Crystal record: Zr3NbSb2As2 (P-6m2)

Zr3NbSb2As2 was modelled from Zr3TiSb2As2 (P3m1) by rearranging the Ti and Zr atoms into a pattern of space group P3m1, then replacing Ti by Nb.

We optimised the atoms and lattice with plane-wave r2SCAN in VASP, keeping the symmetry. We then ran the hybrid HSE06 (VASP) on the result. For comparison we relaxed it with PBEsol (VASP).

Computing times, on virtual CPUs of a shared Intel Xeon server
Method | k-points | One run
r2SCAN (VASP) | 9×9×1 | 2.5 min on 8 CPUs
PBEsol (VASP) | 9×9×1 | 1.9 min on 4 CPUs
rMS-RPBEl (VASP) | 9×9×1 | 13 min on 2 CPUs
HSE06 (VASP) | 8×8×1 | 37 min on 16 CPUs
One run is the wall time to compute the 16-atom cell from scratch, at fixed geometry with those k-points, plus any analysis of its bands, orbitals and charges, which differs between methods. HSE06 (VASP) takes its exact exchange from every second k-point along each axis.

A machine-learned potential finds that this structure, once disturbed, distorts and gains at least 6 meV per atom. HSE06 tends to make a metal's bands too wide and its moments too large, so a GGA is often nearer to measurement. The density of states is a broadened average over interpolated bands, and can be 20% or more from the value at the Fermi level itself.

The crystal is hexagonal (P-6m2). Its primitive cell in extended XYZ format, in Å:
16
Lattice="3.9198 0 0 -1.9599 3.3947 0 0 0 26.1911" pbc="T T T"
Zr 0 2.263 10.263
Zr 0 2.263 23.683
Zr 0 0 13.139
Zr 0 0 16.97
Zr 0 2.263 6.427
Zr 0 2.263 19.846
As 1.96 1.132 5.028
As 1.96 1.132 18.407
As 1.96 1.132 11.703
As 1.96 1.132 25.082
Nb 0 0 0.156
Nb 0 0 3.762
Sb 0 0 8.351
Sb 0 0 21.758
Sb 0 2.263 1.959
Sb 0 2.263 15.055

Formation energy (eV/atom): r2SCAN gives −0.948, PBEsol gives −0.865
Volume per atom (Å³): r2SCAN gives 21.78, PBEsol gives 21.14
Density of states within 0.4 eV of E_F (states/eV per atom): r2SCAN gives 0.42, HSE06 gives 0.34, PBEsol gives 0.42

It has no band gap in r2SCAN, and the states at the Fermi level are mainly Zr d and Nb d. It has none in HSE06 either.

At 0 K, the machine-learned potential SevenNet-0 finds it unstable, with imaginary vibration in a supercell of 64 atoms (down to 78i cm⁻¹).